Relaxed structures from a DFT study of interstitial P in AlSb (F-43m)

They can include metastable forms and reference structures, such as a clean host or a free molecule. Learned potentials proposed many of the starting structures, and made any amorphous part.

A periodic cell (Al64PSb64, atomic moments summing to 0.4 μB), relaxed in r2SCAN+rVV10:
129
Lattice="-12.3163 0 12.3163 0 12.3163 12.3163 -12.3163 12.3163 0" pbc="T T T"
Al -3.144 3.152 0.023
Al -6.15 6.133 0.02
Al -0.324 0.381 0.288
Al -6.206 9.246 3.05
Al -6.18 3.098 3.101
Al -0.026 3.143 3.129
Al -3.101 6.186 3.098
Al -9.258 12.298 3.055
Al -3.209 0.085 3.219
Sb -4.624 4.629 4.635
Sb -7.703 7.691 4.621
Sb -10.791 10.775 4.607
Sb -13.863 13.89 4.659
Al -6.13 0.022 6.14
Al -0.02 6.131 6.139
Al -9.239 9.244 6.148
Al -9.23 15.37 6.139
Al -9.241 3.073 6.191
Al -3.09 3.102 6.193
Al -12.315 6.168 6.151
Al -6.152 6.177 6.171
Al -15.372 9.23 6.153
Al -12.32 12.314 6.16
Sb -7.698 4.634 7.706
Sb -10.78 7.711 7.694
Sb -4.604 7.706 7.714
Sb -13.857 10.78 7.705
Sb -7.691 10.776 7.689
Sb -10.769 13.846 7.692
Sb -16.939 13.865 7.715
Sb -13.853 16.936 7.718
Al -12.314 3.116 9.235
Al -6.18 3.076 9.248
Al -15.396 6.162 9.232
Al -9.236 6.181 9.237
Al -12.315 9.244 9.243
Al -6.149 9.248 9.242
Al -15.399 12.317 9.245
Al -9.23 12.309 9.235
Al -3.07 12.304 9.246
Al -12.303 15.388 9.238
Al -6.146 15.372 9.226
Al -15.388 18.476 9.255
Sb -13.803 20.044 10.742
Sb -10.785 4.65 10.777
Sb -13.865 7.707 10.775
Sb -7.691 7.71 10.781
Sb -16.946 10.774 10.769
Sb -10.77 10.778 10.783
Sb -4.607 10.779 10.793
Sb -20.052 13.839 10.777
Sb -7.688 13.846 10.774
Sb -13.846 13.851 10.778
Sb -16.936 16.926 10.78
Sb -10.764 16.926 10.776
Sb -11.768 22.743 11.802
Al -9.247 3.105 12.301
Al -12.329 6.178 12.325
Al -6.148 6.165 12.312
Al -15.408 9.241 12.316
Al -9.233 9.243 12.325
Al -18.485 12.317 12.306
Al -12.314 12.312 12.325
Al -6.155 12.318 12.327
Al -15.385 15.394 12.316
Al -9.23 15.385 12.315
Al -12.29 18.49 12.315
Al -15.355 21.578 12.326
Sb -20.079 10.767 13.774
Sb -16.933 13.847 13.842
Sb -20.009 16.941 13.843
Sb -13.838 16.941 13.841
Sb -16.91 20.016 13.838
Sb -10.71 20.009 13.845
Sb -13.877 4.652 13.871
Sb -16.952 7.708 13.859
Sb -10.779 7.708 13.863
Sb -13.86 10.771 13.859
Sb -7.692 10.78 13.866
Sb -10.767 13.848 13.86
Sb -4.65 13.887 13.871
Sb -23.084 13.965 13.933
Sb -7.707 16.928 13.866
Sb -14.036 23.175 14.043
Al -9.236 6.158 15.387
Al -12.316 9.244 15.407
Al -15.405 12.308 15.395
Al -9.233 12.316 15.41
Al -18.473 15.39 15.377
Al -12.312 15.394 15.389
Al -9.241 18.446 15.42
Al -15.384 18.47 15.385
Al -18.459 21.546 15.379
Al -12.314 21.567 15.353
Sb -13.86 7.709 16.947
Sb -16.939 10.756 16.93
Sb -10.77 10.774 16.947
Sb -20.014 13.835 16.902
Sb -13.857 13.852 16.923
Sb -23.079 16.947 16.949
Sb -16.928 16.926 16.916
Sb -19.997 20.005 16.913
Sb -13.837 20.018 16.909
Sb -7.705 13.864 16.952
Sb -10.782 16.914 16.958
Sb -16.967 23.067 16.976
Al -15.366 9.254 18.512
Al -18.473 12.312 18.458
Al -12.315 12.324 18.471
Al -15.391 15.392 18.464
Al -18.464 18.463 18.459
Al -21.523 21.545 18.461
Sb -23.052 19.928 19.936
Sb -19.942 23.101 19.943
Sb -16.919 13.835 20
Sb -10.791 13.846 20.042
Sb -19.991 16.898 19.986
Sb -13.859 16.947 19.999
Sb -16.922 20.006 19.994
Sb -13.78 10.779 20.069
Al -21.527 18.429 21.529
Al -18.464 21.546 21.526
Al -24.429 21.553 21.513
Al -21.504 24.601 21.483
P -22.335 22.585 22.315
Sb -13.958 13.984 23.065
Sb -16.961 16.955 23.075
Sb -19.945 19.936 23.057
Al -21.544 21.533 24.444

A periodic cell (Al27PSb27, charge -1), relaxed in r2SCAN+rVV10:
55
Lattice="9.2372 0 -9.2372 0 9.2372 -9.2372 9.2372 9.2372 0" pbc="T T T"
Al 12.294 12.297 -18.421
Sb 10.78 10.744 -16.917
Sb 13.86 13.829 -16.92
Sb 16.98 16.872 -16.932
Al 6.205 9.166 -15.364
Al 12.321 9.217 -15.363
Al 15.387 12.32 -15.342
Sb 10.84 7.659 -13.877
Sb 7.814 10.699 -13.865
Sb 10.789 13.823 -13.874
Sb 16.958 13.792 -13.871
Sb 13.903 16.801 -13.886
Sb 13.868 10.751 -13.826
Al 3.184 9.143 -12.307
Al 15.399 9.207 -12.272
Al 6.228 12.173 -12.284
Al 12.343 12.314 -12.296
Al 9.271 15.333 -12.287
Al 6.41 6.195 -12.214
Al 9.249 9.032 -12.23
P 8.667 6.815 -11.362
Sb 6.776 8.633 -11.112
Sb 13.858 7.649 -10.754
Sb 10.776 10.715 -10.787
Sb 16.965 10.747 -10.757
Sb 7.719 13.786 -10.759
Sb 13.956 13.874 -10.783
Sb 10.824 16.888 -10.765
Sb 10.825 4.537 -10.742
Sb 4.561 10.798 -10.705
Al 9.259 6.132 -9.255
Al 3.139 6.118 -9.232
Al 12.324 9.215 -9.222
Al 9.275 12.264 -9.22
Al 15.4 12.273 -9.221
Al 6.18 15.344 -9.227
Al 9.268 18.424 -9.231
Al 6.014 9.39 -8.836
Sb 7.674 4.645 -7.718
Sb 10.725 7.711 -7.706
Sb 13.898 10.71 -7.671
Sb 10.841 13.796 -7.694
Sb 4.584 7.622 -7.568
Sb 7.758 10.835 -7.556
Al 9.227 3.075 -6.2
Al 12.29 6.151 -6.2
Al 9.292 15.327 -6.152
Al 3.133 3.022 -6.132
Al 6.175 6.102 -6.073
Al 9.263 9.216 -6.076
Sb 7.717 7.663 -4.557
Sb 10.857 10.718 -4.565
Sb 4.677 4.523 -4.549
Al 0.042 3.036 -3.078
Al 3.095 6.088 -3.067

A periodic cell (Al64PSb64, charge +1), relaxed in r2SCAN+rVV10:
129
Lattice="-12.3163 0 12.3163 0 12.3163 12.3163 -12.3163 12.3163 0" pbc="T T T"
Al -3.129 6.024 3.062
Al -9.241 6.191 3.072
Al -12.327 9.258 3.07
Al -12.328 15.339 3.068
Sb -4.701 4.565 4.615
Sb -7.703 7.729 4.614
Sb -10.788 10.797 4.61
Sb -13.874 13.848 4.628
Al -9.249 3.113 6.149
Al -3.104 3.081 6.143
Al -6.175 6.171 6.137
Al -9.249 9.262 6.149
Al -12.326 6.191 6.156
Al -15.404 9.251 6.164
Al -12.324 12.321 6.164
Al -9.212 15.365 6.183
Al -12.209 18.385 6.23
Sb -4.617 7.75 7.631
Sb -7.705 4.649 7.692
Sb -10.784 7.729 7.695
Sb -13.867 10.791 7.705
Sb -7.717 10.814 7.68
Sb -16.955 13.87 7.692
Sb -10.796 13.872 7.704
Sb -13.901 16.965 7.683
Al -6.171 3.104 9.225
Al -9.259 6.171 9.223
Al -3.1 6.224 9.209
Al -12.329 9.25 9.238
Al -18.475 9.265 9.237
Al -6.194 9.261 9.213
Al -15.414 12.334 9.23
Al -9.246 12.344 9.239
Al -3.099 12.308 9.21
Al -12.323 15.47 9.189
Al -15.382 6.183 9.273
Sb -10.778 4.562 10.697
Sb -13.914 13.992 10.683
Sb -16.98 17.018 10.738
Sb -13.823 7.713 10.82
Sb -7.777 7.751 10.79
Sb -16.925 10.786 10.786
Sb -10.836 10.841 10.775
Sb -4.644 10.78 10.755
Sb -20.018 13.868 10.758
Sb -7.708 13.88 10.777
Sb -10.787 16.972 10.763
Sb -13.869 20.046 10.764
Al -12.313 12.549 12.191
Al -9.25 3.077 12.293
Al -12.331 6.025 12.261
Al -18.434 6.184 12.33
Al -6.194 6.223 12.301
Al -21.548 9.249 12.311
Al -9.316 9.326 12.336
Al -3.094 9.265 12.305
Al -18.482 12.331 12.3
Al -6.189 12.309 12.299
Al -3.11 15.324 12.286
Al -15.434 15.489 12.283
Al -9.225 15.455 12.301
Al -12.324 18.512 12.303
Al -15.358 9.268 12.353
Sb -14.048 11.215 13.653
Sb -13.879 4.516 13.83
Sb -10.689 7.468 13.824
Sb -20.007 10.789 13.847
Sb -23.084 13.847 13.839
Sb -4.654 13.828 13.85
Sb -10.775 13.939 13.846
Sb -17.027 13.984 13.803
Sb -20.036 16.965 13.817
Sb -13.875 16.985 13.84
Sb -7.691 16.98 13.85
Sb -16.951 20.046 13.845
Sb -10.784 20.042 13.848
Sb -13.868 23.112 13.846
Sb -16.89 7.715 13.891
Sb -7.727 10.793 13.871
P -13.093 7.806 14.652
Al -12.464 9.901 15.214
Al -18.474 9.249 15.387
Al -6.167 9.253 15.393
Al -21.549 12.318 15.389
Al -3.096 12.315 15.395
Al -9.252 12.374 15.371
Al -15.512 12.538 15.4
Al -6.209 15.37 15.365
Al -18.524 15.467 15.393
Al -12.329 15.463 15.384
Al -15.411 18.512 15.39
Al -21.492 18.392 15.501
Sb -16.932 10.835 16.879
Sb -20.007 13.867 16.918
Sb -13.866 13.936 16.939
Sb -7.726 13.869 16.936
Sb -23.089 16.857 16.94
Sb -16.949 16.97 16.927
Sb -10.782 16.977 16.931
Sb -13.866 20.042 16.93
Sb -16.952 23.102 16.941
Sb -10.757 10.831 16.954
Sb -19.993 20.021 16.954
Sb -13.905 7.449 17.051
Al -15.381 9.319 18.41
Al -18.47 12.339 18.466
Al -6.174 12.332 18.466
Al -12.344 12.369 18.461
Al -15.413 15.45 18.487
Al -18.454 18.489 18.507
Al -21.551 21.53 18.477
Sb -13.843 10.791 19.99
Sb -16.937 13.878 20.006
Sb -10.778 13.866 19.987
Sb -20.011 16.947 20.019
Sb -13.862 16.975 20.02
Sb -23.074 20.023 20.038
Sb -16.923 20.033 20.042
Sb -20.03 23.105 19.999
Al -12.319 9.253 21.55
Al -9.247 12.331 21.54
Al -12.348 15.368 21.505
Al -18.47 15.411 21.559
Al -21.521 18.491 21.576
Sb -13.863 13.826 23.06
Sb -16.924 16.939 23.103
Sb -19.985 20.034 23.107
Sb -23.086 23.102 23.081
Al -12.318 12.313 24.619

A periodic cell (Al27PSb27, charge +1), relaxed in r2SCAN+rVV10:
55
Lattice="9.2372 0 -9.2372 0 9.2372 -9.2372 9.2372 9.2372 0" pbc="T T T"
Sb 10.626 10.605 -16.939
Sb 14.13 13.964 -16.864
Sb 17.009 16.96 -16.88
Al 12.345 15.353 -15.453
Al 6.157 9.23 -15.384
Sb 10.807 13.803 -13.92
Sb 13.838 16.919 -13.879
Sb 10.845 7.726 -13.835
Sb 7.665 10.755 -13.804
Sb 13.927 10.838 -13.849
Sb 17.008 13.909 -13.822
Al 9.266 15.344 -12.392
Al 6.16 6.179 -12.325
Al 9.268 9.244 -12.306
Al 6.158 12.32 -12.279
Al 12.336 12.326 -12.318
Sb 10.746 4.606 -10.91
Sb 7.698 7.722 -10.793
Sb 4.6 10.762 -10.781
Sb 10.821 10.772 -10.781
Sb 16.924 10.808 -10.777
Sb 7.763 13.84 -10.801
Sb 13.863 13.878 -10.788
Sb 10.778 16.886 -10.834
Sb 13.96 7.733 -10.727
Al 6.332 15.443 -9.253
Al 9.178 6.136 -9.244
Al 12.342 9.232 -9.236
Al 6.179 9.256 -9.234
Al 9.281 12.302 -9.244
Al 15.362 12.321 -9.234
Al 3.406 12.496 -9.162
Al 12.318 15.398 -9.246
P 10.463 3.788 -8.464
Sb 10.8 7.645 -7.756
Sb 7.583 4.654 -7.664
Sb 4.612 7.722 -7.726
Sb 7.752 10.759 -7.707
Sb 13.865 10.767 -7.685
Sb 10.804 13.853 -7.704
Al 9.264 9.17 -6.202
Al 12.319 12.306 -6.163
Al 9.143 3.078 -6.143
Al 0.088 6.167 -6.141
Al 6.08 6.204 -6.116
Al 3.191 9.278 -6.13
Al 6.307 12.316 -6.118
Sb 10.781 10.732 -4.667
Sb 4.616 4.594 -4.606
Sb 7.711 7.688 -4.63
Al 3.239 6.229 -3.069
Al 6.2 9.25 -3.096
Al 12.302 9.218 -3.102
Al 9.225 12.236 -3.146
Al 9.17 9.147 -0.125

A periodic cell (Al27PSb27, atomic moments summing to 0.4 μB), relaxed in r2SCAN+rVV10:
55
Lattice="9.2372 0 -9.2372 0 9.2372 -9.2372 9.2372 9.2372 0" pbc="T T T"
Sb 10.776 10.752 -16.952
Sb 16.926 16.934 -16.957
Sb 13.779 13.875 -16.874
Al 6.185 9.231 -15.391
Al 9.271 12.291 -15.388
Sb 10.769 7.689 -13.872
Sb 13.862 10.753 -13.865
Sb 16.915 13.842 -13.897
Sb 13.856 16.955 -13.87
Sb 7.703 10.785 -13.849
Sb 10.806 13.724 -13.756
Al 15.371 15.368 -12.351
Al 3.113 9.25 -12.3
Al 9.24 9.222 -12.33
Al 12.369 12.246 -12.26
Al 6.167 12.316 -12.295
Al 9.238 15.355 -12.325
Al 15.326 9.251 -12.244
Sb 10.766 4.476 -10.912
Sb 7.682 7.681 -10.82
Sb 13.815 7.677 -10.785
Sb 10.738 10.785 -10.773
Sb 16.925 10.775 -10.769
Sb 13.881 13.842 -10.758
Sb 10.783 16.927 -10.815
Sb 4.65 10.776 -10.743
Sb 7.671 13.868 -10.738
Al 9.226 6.021 -9.439
Al 12.467 9.436 -9.319
Al 12.324 15.405 -9.259
Al 6.238 3.131 -9.2
Al 15.337 6.145 -9.2
Al 6.187 9.212 -9.224
Al 9.224 12.327 -9.217
Sb 11.201 7.374 -8.344
Sb 7.78 4.662 -7.674
Sb 4.63 7.685 -7.698
Sb 7.739 10.737 -7.679
Sb 13.933 10.848 -7.656
Sb 10.784 13.872 -7.712
Al 3.112 3.143 -6.164
P 9.89 7.168 -6.189
Al 3.08 9.223 -6.168
Al 6.143 12.29 -6.191
Al 9.226 15.394 -6.177
Al 6.189 6.176 -6.15
Al 12.165 6.218 -6.016
Al 9.242 9.328 -5.97
Sb 4.657 4.637 -4.611
Sb 10.872 10.83 -4.61
Sb 7.603 7.697 -4.496
Al 9.19 12.245 -3.163
Al 3.051 6.127 -3.106
Al 3.075 3.077 -0.001
Al 9.244 9.217 -0.028

A periodic cell (Al27PSb27, atomic moments summing to 0.4 μB), relaxed in r2SCAN+rVV10:
55
Lattice="9.2372 0 -9.2372 0 9.2372 -9.2372 9.2372 9.2372 0" pbc="T T T"
Sb 10.805 10.852 -16.853
Sb 13.759 13.751 -16.929
Sb 16.434 16.656 -16.638
Al 12.32 9.242 -15.373
Sb 10.756 7.709 -13.859
Sb 16.989 13.84 -13.885
Sb 13.905 16.924 -13.914
Sb 13.874 10.774 -13.832
Sb 7.755 10.851 -13.794
Sb 10.796 13.886 -13.83
Al 15.431 15.372 -12.354
Al 9.245 9.231 -12.293
Al 12.335 12.323 -12.307
Al 6.204 12.374 -12.254
Sb 10.913 16.948 -10.935
Sb 10.742 4.596 -10.793
Sb 7.681 7.699 -10.783
Sb 13.804 7.673 -10.807
Sb 4.643 10.795 -10.78
Sb 10.781 10.787 -10.773
Sb 13.873 13.878 -10.786
Sb 16.937 10.718 -10.731
Sb 7.735 13.904 -10.713
Al 15.211 6.032 -9.27
Al 9.221 6.152 -9.251
Al 0.214 9.348 -9.254
Al 15.402 12.322 -9.253
Al 6.132 9.216 -9.233
Al 12.302 9.219 -9.245
Al 9.238 12.29 -9.207
Al 12.253 15.373 -9.23
P 9.419 16.418 -8.569
Sb 7.678 4.632 -7.7
Sb 4.568 7.689 -7.708
Sb 10.763 7.688 -7.71
Sb 7.679 10.751 -7.697
Sb 13.868 10.765 -7.736
Sb 10.861 13.71 -7.656
Al 0.108 6.162 -6.245
Al 6.119 6.159 -6.168
Al 12.309 6.156 -6.178
Al 9.227 9.218 -6.162
Al 6.164 12.308 -6.152
Al 6.142 0.17 -6.058
Al 3.137 2.986 -6.112
Al 9.244 3.155 -6.136
Sb 4.626 4.599 -4.603
Sb 7.679 7.682 -4.628
Sb 10.771 10.74 -4.612
Al 3.207 0.036 -3.176
Al 3.035 6.125 -3.11
Al 9.241 6.183 -3.078
Al 6.158 9.205 -3.065
Al 9.214 12.261 -3.07
Al 3.031 3.042 -0.03

A periodic cell (Al27PSb27, atomic moments summing to 0.4 μB), relaxed in r2SCAN+rVV10:
55
Lattice="9.2372 0 -9.2372 0 9.2372 -9.2372 9.2372 9.2372 0" pbc="T T T"
Sb 10.807 10.774 -16.982
Sb 13.861 13.862 -16.967
Sb 16.915 16.979 -16.942
Al 12.321 9.248 -15.389
Al 15.374 12.326 -15.387
Al 18.453 15.419 -15.426
Al 6.123 9.242 -15.315
Sb 7.867 10.805 -13.993
Sb 10.749 7.724 -13.878
Sb 10.748 13.849 -13.862
Sb 16.926 13.875 -13.872
Sb 13.794 16.785 -13.944
Sb 13.843 10.789 -13.844
P 5.484 10.326 -12.596
Al 12.293 6.237 -12.327
Al 15.391 9.249 -12.312
Al 9.247 9.268 -12.33
Al 12.295 12.322 -12.312
Al 18.443 12.326 -12.329
Al 9.217 15.376 -12.302
Al 15.358 15.372 -12.33
Sb 10.7 4.713 -10.837
Sb 13.841 7.731 -10.768
Sb 7.614 7.77 -10.842
Sb 10.772 10.782 -10.759
Sb 16.927 10.789 -10.772
Sb 7.655 13.825 -10.775
Sb 13.835 13.849 -10.766
Sb 10.783 16.94 -10.822
Sb 4.337 10.57 -10.353
Al 9.152 6.245 -9.303
Al 12.178 3.246 -9.224
Al 15.391 6.187 -9.247
Al 12.318 9.261 -9.205
Al 9.212 12.299 -9.232
Al 15.378 12.314 -9.228
Al 12.292 15.403 -9.247
Al 6.166 9.161 -9.094
Sb 7.685 4.662 -7.741
Sb 10.74 7.702 -7.722
Sb 7.7 10.779 -7.65
Sb 13.864 10.788 -7.659
Sb 10.748 13.862 -7.712
Sb 4.594 7.64 -7.636
Al 9.311 3.143 -6.299
Al 12.247 6.094 -6.23
Al 12.295 12.331 -6.159
Al 6.175 6.167 -6.142
Al 9.254 9.239 -6.126
Sb 4.544 4.724 -4.667
Sb 7.701 7.704 -4.599
Sb 10.775 10.8 -4.596
Al 6.18 3.234 -3.282
Al 12.378 9.231 -3.187
Al 9.242 9.226 -0.033

A periodic cell (Al27PSb27, charge +1), relaxed in HSE06:
55
Lattice="9.2372 0 -9.2372 0 9.2372 -9.2372 9.2372 9.2372 0" pbc="T T T"
Sb 16.853 16.832 -16.861
Sb 10.412 10.695 -16.755
Sb 13.878 13.889 -16.828
Al 12.284 9.249 -15.39
Al 15.369 18.438 -15.353
Al 18.456 15.349 -15.344
Al 12.273 15.419 -15.321
Sb 7.793 10.697 -13.886
Sb 10.805 7.62 -13.812
Sb 13.802 10.779 -13.836
Sb 16.889 13.843 -13.818
Sb 10.75 13.896 -13.779
Sb 13.823 16.947 -13.786
Al 6.38 12.346 -12.419
Al 9.296 9.19 -12.277
Al 15.304 9.202 -12.295
Al 12.289 12.318 -12.277
Al 18.354 12.262 -12.283
Al 15.366 15.383 -12.28
Al 3.08 9.293 -12.218
Al 9.244 15.467 -12.24
Sb 5.008 10.669 -10.971
Sb 7.758 7.626 -10.768
Sb 10.631 4.594 -10.719
Sb 13.821 7.653 -10.713
Sb 16.798 10.75 -10.738
Sb 10.783 10.762 -10.737
Sb 7.747 13.868 -10.733
Sb 13.81 13.873 -10.742
Sb 10.765 17.006 -10.679
Al 3.742 12.318 -9.426
Al 3.048 6.169 -9.193
Al 6.293 9.176 -9.196
Al 12.295 9.215 -9.186
Al 18.27 9.157 -9.197
Al 9.265 12.309 -9.195
Al 15.302 12.304 -9.197
Al 6.147 15.347 -9.214
Al 9.198 6.158 -9.102
Sb 7.578 4.647 -7.667
Sb 4.594 7.756 -7.711
Sb 10.754 7.713 -7.623
Sb 13.825 10.747 -7.637
Sb 7.735 10.775 -7.647
Sb 10.783 13.852 -7.645
Al 3.064 3.061 -6.109
Al 9.125 3.227 -6.069
Al 6.099 6.223 -6.124
Al 9.238 9.252 -6.063
Al 6.167 12.268 -6.111
Sb 4.662 4.573 -4.602
Sb 7.669 7.709 -4.566
Sb 10.772 10.802 -4.529
Al 3.148 6.062 -3.033
P 1.753 2.152 -0.644

A periodic cell (Al27PSb27, charge -1), relaxed in HSE06:
55
Lattice="9.2372 0 -9.2372 0 9.2372 -9.2372 9.2372 9.2372 0" pbc="T T T"
Sb 13.925 13.862 -16.973
Sb 10.836 10.87 -16.879
Sb 16.891 16.93 -16.896
Al 9.235 12.316 -15.366
Al 12.348 15.338 -15.404
Al 15.383 18.444 -15.387
Sb 10.795 7.664 -13.911
Sb 7.699 10.741 -13.869
Sb 13.904 10.727 -13.907
Sb 10.798 13.792 -13.877
Sb 16.987 13.864 -13.933
Sb 13.901 16.89 -13.898
Al 3.146 9.248 -12.368
Al 9.266 9.203 -12.351
Al 12.364 12.26 -12.359
Al 15.419 15.339 -12.354
Al 6.16 12.261 -12.314
Al 9.47 15.473 -12.285
P 11.713 16.424 -11.707
Sb 7.761 13.799 -10.903
Sb 10.804 4.633 -10.804
Sb 7.711 7.67 -10.816
Sb 13.906 7.663 -10.796
Sb 10.81 10.736 -10.808
Sb 4.616 10.752 -10.769
Sb 16.878 10.87 -10.843
Sb 13.894 13.794 -10.803
Sb 9.857 16.564 -9.851
Al 12.306 15.477 -9.482
Al 9.253 6.154 -9.251
Al 6.185 9.212 -9.254
Al 12.351 9.2 -9.263
Al 9.275 12.311 -9.279
Al 6.265 15.345 -9.313
Al 15.375 12.314 -9.236
Al 9.062 0.345 -9.069
Sb 4.612 7.656 -7.776
Sb 10.908 13.805 -7.781
Sb 7.718 4.598 -7.715
Sb 10.818 7.668 -7.705
Sb 13.871 10.742 -7.703
Sb 7.745 10.757 -7.739
Al 9.319 15.351 -6.281
Al 6.181 6.139 -6.176
Al 3.106 9.195 -6.209
Al 9.26 9.211 -6.178
Al 6.203 12.286 -6.198
Al 12.312 12.26 -6.17
Sb 4.644 4.572 -4.649
Sb 7.779 7.656 -4.606
Sb 10.778 10.749 -4.611
Al 0.022 3.109 -3.117
Al 3.123 6.146 -3.127
Al 6.206 9.193 -3.107
Al 3.114 3.11 -0.015

A periodic cell (Al27PSb27, net moment 1 μB), relaxed in HSE06:
55
Lattice="9.2372 0 -9.2372 0 9.2372 -9.2372 9.2372 9.2372 0" pbc="T T T"
Sb 13.911 13.833 -16.987
Sb 10.827 10.817 -16.924
Sb 16.855 16.935 -16.817
Al 9.242 12.3 -15.405
Al 12.363 15.349 -15.435
Al 6.127 9.248 -15.33
Sb 10.808 7.672 -13.889
Sb 13.892 10.722 -13.922
Sb 7.728 10.765 -13.852
Sb 10.834 13.77 -13.925
Sb 16.982 13.844 -13.928
Sb 13.893 16.883 -13.882
Al 12.373 12.253 -12.359
Al 15.445 15.35 -12.355
Al 9.464 15.452 -12.384
Al 9.276 9.208 -12.339
Al 6.207 12.317 -12.322
P 11.614 16.433 -11.627
Sb 16.848 10.878 -10.872
Sb 10.807 4.622 -10.805
Sb 7.724 7.674 -10.812
Sb 13.9 7.672 -10.796
Sb 10.828 10.737 -10.805
Sb 4.643 10.763 -10.8
Sb 13.917 13.791 -10.826
Sb 7.804 13.867 -10.825
Sb 9.835 16.56 -9.799
Al 12.323 15.388 -9.44
Al 9.264 6.15 -9.26
Al 6.187 9.215 -9.272
Al 12.357 9.204 -9.254
Al 9.312 12.3 -9.259
Al 6.229 15.382 -9.27
Al 15.378 12.32 -9.232
Al 8.927 0.351 -9.035
Sb 4.611 7.657 -7.793
Sb 7.738 10.764 -7.752
Sb 7.728 4.601 -7.726
Sb 10.816 7.67 -7.715
Sb 13.881 10.745 -7.7
Sb 10.9 13.802 -7.732
Al 6.178 6.133 -6.197
Al 3.101 9.182 -6.213
Al 9.262 9.221 -6.204
Al 6.197 12.282 -6.203
Al 12.345 12.255 -6.15
Al 9.317 15.358 -6.231
Sb 4.657 4.591 -4.642
Sb 7.767 7.675 -4.637
Sb 10.77 10.749 -4.625
Al 12.371 9.246 -3.155
Al 0.029 3.104 -3.114
Al 3.124 6.141 -3.113
Al 6.184 9.191 -3.122
Al 3.109 3.08 -0.042

A periodic cell (Al27PSb27, charge -3), relaxed in HSE06:
55
Lattice="9.2372 0 -9.2372 0 9.2372 -9.2372 9.2372 9.2372 0" pbc="T T T"
Sb 13.906 13.876 -17.114
Sb 10.798 10.805 -16.914
Sb 16.94 16.953 -16.937
Al 15.249 12.434 -15.25
Al 12.52 15.199 -15.196
P 13.841 13.741 -13.869
Sb 17.11 13.869 -13.903
Sb 13.854 17.127 -13.86
Sb 10.762 7.716 -13.846
Sb 13.863 10.563 -13.847
Sb 7.715 10.78 -13.845
Sb 10.601 13.881 -13.804
Al 12.461 12.434 -12.459
Al 15.176 15.182 -12.53
Al 12.313 6.173 -12.307
Al 6.166 12.323 -12.309
Al 9.211 9.211 -12.246
Sb 7.586 7.582 -10.891
Sb 10.765 4.633 -10.764
Sb 13.848 7.72 -10.756
Sb 4.632 10.778 -10.76
Sb 10.821 10.804 -10.828
Sb 16.923 10.8 -10.791
Sb 7.72 13.842 -10.751
Sb 10.774 16.953 -10.779
Sb 13.812 13.864 -10.596
Al 6.233 9.213 -9.262
Al 9.244 0.034 -9.234
Al 6.151 3.091 -9.2
Al 3.059 6.169 -9.179
Al 9.234 6.247 -9.242
Al 12.244 9.217 -9.216
Al 9.238 12.236 -9.236
Sb 7.713 4.634 -7.711
Sb 4.627 7.718 -7.718
Sb 13.844 10.777 -7.714
Sb 10.758 13.843 -7.721
Sb 10.876 7.593 -7.598
Sb 7.65 10.806 -7.649
Al 6.165 0.064 -6.165
Al 3.076 3.087 -6.163
Al 0.064 6.168 -6.178
Al 6.166 6.173 -6.167
Al 3.076 9.188 -6.161
Al 9.26 9.216 -6.228
Al 9.208 3.099 -6.143
Sb 4.622 4.632 -4.618
Sb 7.715 7.719 -4.63
Sb 10.761 10.78 -4.631
Al 3.074 0.065 -3.076
Al 0.035 3.095 -3.091
Al 9.168 6.171 -3.059
Al 6.17 9.182 -3.069
Al 6.18 6.171 -0.063
Al 3.093 3.097 -0.032

A periodic cell (Al27PSb27, charge -2, net moment 1 μB), relaxed in HSE06:
55
Lattice="9.2372 0 -9.2372 0 9.2372 -9.2372 9.2372 9.2372 0" pbc="T T T"
Sb 13.895 13.872 -17.062
Sb 10.797 10.79 -16.917
Sb 16.934 16.959 -16.932
Al 15.254 12.352 -15.27
Al 12.514 15.284 -15.215
Sb 13.863 10.536 -13.85
P 13.838 13.819 -13.872
Sb 17.039 13.861 -13.892
Sb 13.853 17.183 -13.86
Sb 10.747 7.688 -13.845
Sb 7.73 10.795 -13.841
Sb 10.673 13.874 -13.815
Al 15.178 15.264 -12.516
Al 12.459 12.351 -12.442
Al 12.309 6.159 -12.307
Al 9.215 9.213 -12.26
Al 6.164 12.323 -12.312
Sb 7.599 7.603 -10.877
Sb 10.76 4.631 -10.761
Sb 10.809 10.8 -10.815
Sb 16.921 10.787 -10.79
Sb 7.716 13.849 -10.764
Sb 10.782 16.959 -10.777
Sb 13.843 7.693 -10.748
Sb 4.635 10.792 -10.749
Sb 13.822 13.858 -10.649
Al 6.217 9.214 -9.26
Al 9.241 0.025 -9.234
Al 6.16 3.09 -9.214
Al 3.052 6.159 -9.2
Al 9.233 6.242 -9.243
Al 12.261 9.221 -9.22
Al 9.237 12.258 -9.238
Sb 7.721 4.629 -7.709
Sb 4.633 7.692 -7.725
Sb 7.661 10.799 -7.663
Sb 13.841 10.792 -7.725
Sb 10.762 13.846 -7.71
Sb 10.857 7.619 -7.616
Al 6.178 0.098 -6.174
Al 3.079 3.087 -6.16
Al 0.028 6.156 -6.184
Al 6.17 6.158 -6.167
Al 3.059 9.153 -6.176
Al 9.255 9.221 -6.212
Al 9.233 3.096 -6.147
Sb 4.622 4.631 -4.617
Sb 7.729 7.69 -4.63
Sb 10.748 10.796 -4.633
Al 3.062 0.097 -3.063
Al 0.013 3.093 -3.083
Al 9.208 6.163 -3.05
Al 6.184 9.148 -3.055
Al 3.085 3.093 -0.017
Al 6.191 6.164 -0.039
